Crystal record: GaAlBN3 (Amm2)

The starting structure is that of BN (P-6m2), with 1/3 of the B replaced by Al and 1/3 of the B replaced by Ga in one ordered arrangement.

Structure relaxed by rVV10 in a DFT program. Also run on that structure: the hybrid HSE06.

Computing times, on virtual CPUs of a shared Intel Xeon (Granite Rapids) server
Method | k-points | One run
rVV10 | 9×9×4 | 2 min on 1 CPU
r2SCAN+rVV10+SOC | 9×9×4 | 7.9 min on 2 CPUs
HSE06 | 5×5×2 | 5.5 min on 1 CPU
One run is the wall time to compute the 12-atom cell from scratch, at fixed geometry with those k-points, plus any analysis of its bands, orbitals and charges, which differs between methods.

A machine-learned potential finds that this structure, once disturbed, distorts and gains at least 206 meV per atom. The geometry comes from the rVV10 functional, which tends to make lattice constants too large, by up to about 3%.

The crystal is orthorhombic, Amm2 (No. 38), with a = 6.455 Å, b = 2.908 Å, c = 15.754 Å. Its sites are B 2a (0, 0, 0.6530), 2b (1/2, 0, 0.2301); N 2a (0, 0, 0.5617), 2b (1/2, 0, 0.4547), 2a (0, 0, 0.8840), 2b (1/2, 0, 0.7749), 2a (0, 0, 0.1954), 2b (1/2, 0, 0.1402); Al 2a (0, 0, 0.9971), 2b (1/2, 0, 0.8907); Ga 2b (1/2, 0, 0.5718), 2a (0, 0, 0.3130). Al has 3 N at 1.77 to 1.82 Å; Ga has 3 N at 1.81 to 1.85 Å; B has 3 N at 1.42 to 1.62 Å.

Band gap (eV): rVV10 gives 2.01, HSE06 gives 3.23
Formation energy (eV/atom): rVV10 gives −0.604
Volume per atom (Å³): rVV10 gives 12.32
Harmonic-mean electron mass (m_e): rVV10 gives 0.339

In rVV10 the gap is nearly direct; the valence edge is mainly N p; the conduction edge is mainly N s and Al s.